Relaxed structures: Cu2SbTe3

In Cu2SbTe3, one Cu atom in 12 (site 1 of 2) was replaced by Co or Cd. All runs used one cell of 36 atoms, in which the atoms and the lattice relaxed.

Cu2SbTe3 (Cc), relaxed in PBEsol:
{"group": "Cc", "cell": {"a": 6.741, "b": 14.672, "c": 6.889, "beta": 105.26}, "sites": [["Cu", "4a", 0.4947, 0.2681, 0.9939], ["Cu", "4a", 0.4984, 0.426, 0.5001], ["Sb", "4a", 0.0311, 0.4038, 0.9678], ["Te", "4a", 0.0915, 0.0788, 0.378], ["Te", "4a", 0.1165, 0.3849, 0.3934], ["Te", "4a", 0.119, 0.2208, 0.8702]]}

Cu2SbTe3 (Cc), relaxed in HSE06:
{"group": "Cc", "cell": {"a": 6.965, "b": 14.687, "c": 7.171, "beta": 108.0}, "sites": [["Cu", "4a", 0.0039, 0.0759, 0.0036], ["Cu", "4a", 0.4944, 0.2678, 0.9935], ["Sb", "4a", 0.0208, 0.4007, 0.9761], ["Te", "4a", 0.0972, 0.0791, 0.3793], ["Te", "4a", 0.1147, 0.2246, 0.8678], ["Te", "4a", 0.1203, 0.3826, 0.3832]]}

Co substituting for Cu (site 1 of 2) in Cu2SbTe3 (Cc), 1 in 12, relaxed in r2SCAN:
36
Lattice="1.1874 -6.2502 6.6898 1.0938 6.7892 7.3157 -10.0026 0.3179 7.4358" pbc="T T T"
Te -0.155 1.092 2.642
Cu -1.464 -0.957 3.5
Te -1.839 -0.939 6.06
Te -0.935 3.155 6.156
Sb 1.019 -0.848 6.457
Cu 1.171 -5.303 6.773
Sb -6.047 -0.684 6.78
Te -4.705 2.467 6.785
Cu -2.693 -3.098 7.142
Cu -2.388 1.305 7.226
Cu 1.145 3.811 7.409
Te 1.227 -1.042 9.258
Te -6.222 -0.91 9.581
Te -2.525 -2.713 9.658
Te -2.712 5.524 9.748
Te -2.665 1.457 9.817
Te 1.072 3.879 9.911
Te -6.356 3.813 10.148
Cu -0.026 -3.018 10.299
Cu -7.53 -2.884 10.626
Cu -3.861 -0.663 10.591
Sb -3.644 -5.008 10.84
Sb -0.002 1.405 10.791
Cu -3.88 3.507 10.807
Sb -7.501 1.417 11.137
Te -4.681 -0.199 13.113
Te -7.648 -2.97 13.186
Te -3.917 3.453 13.388
Sb -1.737 -1.117 13.621
Te -7.772 6.069 13.62
Te -0.285 1.619 13.662
Te -7.376 2.236 14.041
Cu -5.475 -2.344 14.31
Co -5.117 1.698 14.524
Te -5.256 1.83 16.991
Cu -6.429 -0.365 17.734

Co substituting for Cu (site 1 of 2) in Cu2SbTe3 (Cc), 1 in 12, relaxed in PBEsol:
36
Lattice="1.0857 -6.0431 6.5687 1.083 6.7219 7.3158 -9.9013 0.3112 7.4388" pbc="T T T"
Te -0.148 1.081 2.608
Cu -1.471 -0.911 3.479
Te -1.903 -0.822 5.992
Te -0.947 3.159 6.116
Sb 0.97 -0.72 6.266
Cu 1.038 -5.164 6.651
Sb -5.983 -0.559 6.729
Te -4.663 2.476 6.768
Cu -2.719 -2.928 7.12
Cu -2.381 1.354 7.231
Cu 1.044 3.861 7.441
Te 1.138 -0.857 9.093
Te -6.143 -0.849 9.547
Te -2.538 -2.588 9.6
Te -2.686 5.489 9.703
Te -2.616 1.496 9.788
Te 1.04 3.88 9.91
Cu -0.047 -2.835 10.152
Te -6.269 3.759 10.153
Cu -7.456 -2.783 10.552
Cu -3.81 -0.589 10.61
Sb -3.647 -4.951 10.718
Sb 0.033 1.387 10.818
Cu -3.82 3.507 10.787
Sb -7.41 1.347 11.158
Te -4.868 -0.079 12.996
Te -7.641 -2.894 13.082
Te -3.904 3.51 13.332
Sb -1.921 -0.957 13.411
Te -7.727 6.003 13.575
Te -0.407 1.716 13.653
Te -7.383 2.341 13.988
Cu -5.528 -2.218 14.239
Co -5.134 1.802 14.456
Te -5.255 1.878 16.885
Cu -6.46 -0.266 17.607

Cd substituting for Cu (site 1 of 2) in Cu2SbTe3 (Cc), 1 in 12, relaxed in r2SCAN:
36
Lattice="1.3583 -7.3724 6.8312 1.2992 7.3723 6.8433 -9.1854 0.042 6.8562" pbc="T T T"
Te -0.197 1.164 2.564
Cu -1.064 -1.126 3.419
Te -1.078 3.256 5.924
Te -1.152 -1.113 5.982
Te -4.502 1.739 6.089
Sb -5.624 -1.309 6.737
Cu 1.262 -6.218 6.844
Cu -2.117 -3.323 6.797
Cu -2.123 1.105 6.885
Cu 1.229 3.981 6.856
Te -2.097 -3.256 9.329
Te -2.371 1.175 9.428
Te -5.659 4.123 9.374
Te 1.339 4.059 9.394
Te -2.149 5.665 9.403
Te 1.347 -1.762 9.495
Te -5.691 -1.731 9.524
Sb -2.977 -5.88 10.096
Sb -6.606 1.525 10.095
Sb 0.401 1.456 10.143
Cu -3.287 3.47 10.139
Cu 0.226 -3.963 10.217
Cu -3.268 -1.131 10.205
Cu -6.804 -3.933 10.262
Te -3.144 3.57 12.682
Te -6.735 -4.07 12.811
Te -3.322 -1.367 12.75
Te -6.938 1.813 12.874
Te 0.163 1.784 12.941
Te -7.095 6.279 12.887
Sb -0.535 -1.468 13.441
Sb -7.573 -1.449 13.55
Cu -4.384 -3.515 13.677
Cd -4.259 1.159 13.654
Te -4.5 1.155 16.462
Cu -5.459 -1.163 17.172

Cd substituting for Cu (site 1 of 2) in Cu2SbTe3 (Cc), 1 in 12, relaxed in PBEsol:
36
Lattice="1.4226 -7.3682 6.7649 1.3722 7.3715 6.7784 -8.7468 0.0391 6.613" pbc="T T T"
Te -0.156 1.162 2.534
Cu -0.973 -1.106 3.352
Te -0.953 3.225 5.818
Te -1.011 -1.115 5.879
Te -4.271 1.714 5.959
Sb -5.271 -1.256 6.574
Cu -1.925 -3.323 6.654
Cu 1.293 -6.25 6.782
Cu -1.935 1.069 6.77
Cu 1.312 3.951 6.781
Te -1.89 -3.22 9.157
Te -5.311 4.154 9.156
Te -2.141 1.182 9.278
Te 1.428 4.062 9.292
Te -1.948 5.712 9.255
Te -5.411 -1.677 9.385
Te 1.415 -1.719 9.416
Sb -6.119 1.496 9.817
Sb -2.597 -5.899 9.886
Cu -2.985 3.479 9.946
Cu -6.395 -3.947 10.012
Cu -3.008 -1.092 10.024
Sb 0.627 1.411 10.009
Cu 0.38 -3.959 10.075
Te -6.31 -4.101 12.532
Te -2.975 -1.373 12.528
Te -2.841 3.576 12.461
Te -6.506 1.751 12.607
Te -6.657 6.266 12.608
Te 0.296 1.732 12.818
Sb -6.999 -1.426 13.21
Sb -0.184 -1.437 13.218
Cu -4.011 -3.502 13.427
Cd -3.847 1.135 13.403
Te -4.05 1.159 16.18
Cu -4.986 -1.116 16.859
